Relaxed structures: SrCaSTe

One point defect at a time was put into SrCaSTe: S vacancy; Sr-on-Ca antisite; S-on-Te antisite. The perfect cell has 28 atoms. Its lattice was held, and the atoms relaxed.

A neutral S vacancy in SrCaSTe (R3m), 28-atom cell, relaxed in PBE (GPAW):
{"group": "R3", "cell": {"a": 11.6, "c": 21.717}, "sites": [["Ca", "3a", 0, 0, 0.008], ["Ca", "9b", 0.0492, 0.245, 0.6737], ["Ca", "9b", 0.1426, 0.7137, 0.0077], ["S", "9b", 0.046, 0.2364, 0.4129], ["S", "9b", 0.1432, 0.7131, 0.7463], ["Sr", "3a", 0, 0, 0.4918], ["Sr", "9b", 0.0471, 0.2381, 0.1585], ["Sr", "9b", 0.1412, 0.7155, 0.4911], ["Te", "3a", 0, 0, 0.2546], ["Te", "9b", 0.049, 0.2373, 0.9207], ["Te", "9b", 0.1439, 0.7141, 0.2555]]}

A neutral Sr-on-Ca antisite in SrCaSTe (R3m), 28-atom cell, relaxed in PBE (GPAW):
{"group": "R3", "cell": {"a": 11.6, "c": 21.717}, "sites": [["Ca", "9b", 0.0466, 0.2367, 0.6747], ["Ca", "9b", 0.1426, 0.7121, 0.0076], ["S", "3a", 0, 0, 0.7465], ["S", "9b", 0.0465, 0.2371, 0.4128], ["S", "9b", 0.1387, 0.7163, 0.7475], ["Sr", "3a", 0, 0, 0.0074], ["Sr", "3a", 0, 0, 0.4916], ["Sr", "9b", 0.0506, 0.2393, 0.1579], ["Sr", "9b", 0.1446, 0.7159, 0.492], ["Te", "3a", 0, 0, 0.2539], ["Te", "9b", 0.0497, 0.2447, 0.9198], ["Te", "9b", 0.1426, 0.7132, 0.2547]]}

A neutral S-on-Te antisite in SrCaSTe (R3m), 28-atom cell, relaxed in PBE (GPAW):
{"group": "R3", "cell": {"a": 11.6, "c": 21.717}, "sites": [["Ca", "3a", 0, 0, 0.8655], ["Ca", "9b", 0.0495, 0.2414, 0.5325], ["Ca", "9b", 0.1561, 0.712, 0.8598], ["S", "3a", 0, 0, 0.1115], ["S", "3a", 0, 0, 0.6034], ["S", "9b", 0.0446, 0.2347, 0.2695], ["S", "9b", 0.145, 0.7145, 0.6045], ["Sr", "3a", 0, 0, 0.3496], ["Sr", "9b", 0.0472, 0.2291, 0.0192], ["Sr", "9b", 0.1422, 0.7158, 0.3474], ["Te", "9b", 0.0492, 0.2388, 0.7777], ["Te", "9b", 0.1425, 0.715, 0.1128]]}
